Crystal record: Ti2GaSi3 (Amm2)

The starting structure is a calculated one, made by putting other elements into a structure from the Materials Project or the Crystallography Open Database and relaxing it with the learned potential PET-OMat.

How was it computed?
Structure relaxed by r2SCAN in the program VASP. Relaxed separately: PBEsol (GPAW) and the machine-learned potential PET-OMAD-S.

Computing times, on virtual CPUs of a shared Intel Xeon server
Method | k-points | One run
r2SCAN (VASP) | 11×11×11 | not given
r2SCAN (GPAW) | 11×11×11 | 3.8 min on 8 CPUs
PBEsol (GPAW) | 11×11×11 | 3 min on 6 CPUs
rMS-RPBEl (VASP) | 11×11×11 | not given
PET-OMAD-S | n/a | under 1 s on 1 CPU
PBEsol+DMFT (w2dynamics) | 10×10×10 | not given
One run is the wall time to compute the 6-atom cell from scratch, at fixed geometry with those k-points, plus any analysis of its bands, orbitals and charges, which differs between methods. DMFT's k-points and times are for primitive cells, which can have fewer atoms, and one run covers its bands and all the iterations of its loop.

The density of states is a broadened average over interpolated bands, and can be 20% or more from the value at the Fermi level itself.

Where are the atoms?
data_Ti2GaSi3
_symmetry_space_group_name_H-M 'Amm2'
_symmetry_Int_Tables_number 38
_cell_length_a 3.588
_cell_length_b 3.582
_cell_length_c 13.609
_cell_angle_alpha 90
_cell_angle_beta 90
_cell_angle_gamma 90
loop_
_atom_site_label
_atom_site_fract_x
_atom_site_fract_y
_atom_site_fract_z
Si1 0 0 0.3432
Si2 0.5 0 0.4612
Si3 0.5 0 0.1502
Ti1 0 0 0.0008
Ti2 0.5 0 0.8039
Ga1 0 0 0.6538

What is known of its stability?
At 0 K, PET-OMAD-S finds no imaginary vibration in a supercell of 48 atoms.

What does the calculation predict?
Property | Method and value
Formation energy (eV/atom) | r2SCAN gives −0.532, PBEsol gives −0.619, PET-OMAD-S gives −0.622
Volume per atom (Å³) | r2SCAN gives 14.58, PBEsol gives 14.40, PET-OMAD-S gives 14.28
Bulk modulus (GPa) | PET-OMAD-S gives 127
Density of states at E_F (states/eV per atom) | r2SCAN gives 0.31, PBEsol gives 0.33

It has no band gap in r2SCAN, and the states at the Fermi level are mainly Ti d. Dynamical mean-field theory (PBEsol+DMFT in w2dynamics; U = 3.7 eV and J = 0.57 eV on Ti d) describes the paramagnet at 600 K. Such results depend on U and J. The paramagnet is a Fermi liquid. It has a mass enhancement of 1.1 and no large unscreened d moment.